Relaxed structures: WMoSTe3

The amount of Sb in WMoSTe3 was varied, by putting it in place of one Te atom (site 1 of 3) in cells of 24 and 12 atoms. In each cell the atoms and the lattice relaxed.

Sb substituting for Te (site 1 of 3) in WMoSTe3 (P3m1), 8.33% Sb, spin-polarized, relaxed in rev-vdW-DF2 (VASP):
{"group": "P3m1", "cell": {"a": 6.839, "c": 13.698}, "sites": [["Mo", "1b", "1/3", "2/3", 0.7429], ["Mo", "3d", 0.3275, 0.1637, 0.7419], ["S", "1b", "1/3", "2/3", 0.3742], ["S", "3d", 0.333, 0.1665, 0.3742], ["Sb", "1a", 0, 0, 0.8869], ["Te", "1a", 0, 0, 0.6042], ["Te", "1b", "1/3", "2/3", 0.1297], ["Te", "3d", 0.3338, 0.1669, 0.1294], ["Te", "3d", 0.5001, 0.0003, 0.878], ["Te", "3d", 0.5003, 0.0007, 0.6066], ["W", "1a", 0, 0, 0.2675], ["W", "3d", 0.5001, 0.0001, 0.2682]]}

Sb substituting for Te (site 1 of 3) in WMoSTe3 (P3m1), 16.7% Sb, relaxed in rev-vdW-DF2 (VASP):
12
Lattice="1.6977 -2.9405 0 -3.3954 0 0 0 0 -27.6314" pbc="T T T"
Te 0 -1.96 -25.947
Mo -1.698 -0.98 -24.081
Te 0 -1.96 -22.207
S -1.698 -0.98 -19.049
W 0 -1.96 -17.585
Te -1.698 -0.98 -15.675
Sb 0 -1.96 -12.252
Mo -1.698 -0.98 -10.184
Te 0 -1.96 -8.319
S -1.698 -0.98 -5.109
W 0 -1.96 -3.641
Te -1.698 -0.98 -1.737
